Relaxed structures: PbO

Biaxial strain was applied to PbO in the (100) plane. Positive strain is tensile. The atoms and the rest of the lattice relaxed, so that the only stress is the imposed one.

PbO (Pnma), relaxed in rVV10:
{"group": "Pnma", "cell": {"a": 11.902, "b": 3.589, "c": 3.65}, "sites": [["O", "4c", 0.1767, 0.75, 0.6195], ["Pb", "4c", 0.1334, 0.25, 0.2011]]}

PbO (Pnma), -1% biaxial strain in the (100) plane, relaxed in r2SCAN+rVV10 (doubtful):
{"group": "Pnma", "cell": {"a": 12.143, "b": 3.46, "c": 3.531}, "sites": [["O", "4c", 0.1831, 0.75, 0.6744], ["Pb", "4c", 0.1353, 0.25, 0.2468]]}

PbO (Pnma), -1% biaxial strain in the (100) plane, relaxed in rVV10:
{"group": "Pnma", "cell": {"a": 12.034, "b": 3.553, "c": 3.616}, "sites": [["O", "4c", 0.1779, 0.75, 0.6439], ["Pb", "4c", 0.1337, 0.25, 0.2114]]}

PbO (Pnma), -2% biaxial strain in the (100) plane, relaxed in r2SCAN+rVV10 (doubtful):
{"group": "Pnma", "cell": {"a": 12.232, "b": 3.425, "c": 3.495}, "sites": [["O", "4c", 0.1836, 0.75, 0.6967], ["Pb", "4c", 0.1354, 0.25, 0.2503]]}

PbO (Pnma), -2% biaxial strain in the (100) plane, relaxed in rVV10:
{"group": "Pnma", "cell": {"a": 12.164, "b": 3.517, "c": 3.579}, "sites": [["O", "4c", 0.1791, 0.75, 0.6769], ["Pb", "4c", 0.134, 0.25, 0.2241]]}

PbO (Pnma), -3% biaxial strain in the (100) plane, relaxed in r2SCAN+rVV10 (doubtful):
{"group": "Pnma", "cell": {"a": 12.314, "b": 3.39, "c": 3.459}, "sites": [["O", "4c", 0.1841, 0.75, 0.7286], ["Pb", "4c", 0.1353, 0.25, 0.2514]]}

PbO (Pnma), -3% biaxial strain in the (100) plane, relaxed in rVV10:
{"group": "Pnma", "cell": {"a": 12.284, "b": 3.481, "c": 3.543}, "sites": [["O", "4c", 0.1802, 0.75, 0.7313], ["Pb", "4c", 0.1342, 0.25, 0.2439]]}

PbO (Pnma), -3% biaxial strain in the (100) plane, other dimensions held, relaxed in r2SCAN+rVV10 (doubtful):
{"group": "Pnma", "cell": {"a": 12.05, "b": 3.39, "c": 3.459}, "sites": [["O", "4c", 0.1826, 0.75, 0.7254], ["Pb", "4c", 0.1331, 0.25, 0.2502]]}

PbO (Pnma), -3% biaxial strain in the (100) plane, other dimensions held, relaxed in rVV10:
{"group": "Pnma", "cell": {"a": 11.9, "b": 3.481, "c": 3.543}, "sites": [["O", "4c", 0.1777, 0.75, 0.7148], ["Pb", "4c", 0.131, 0.25, 0.2376]]}
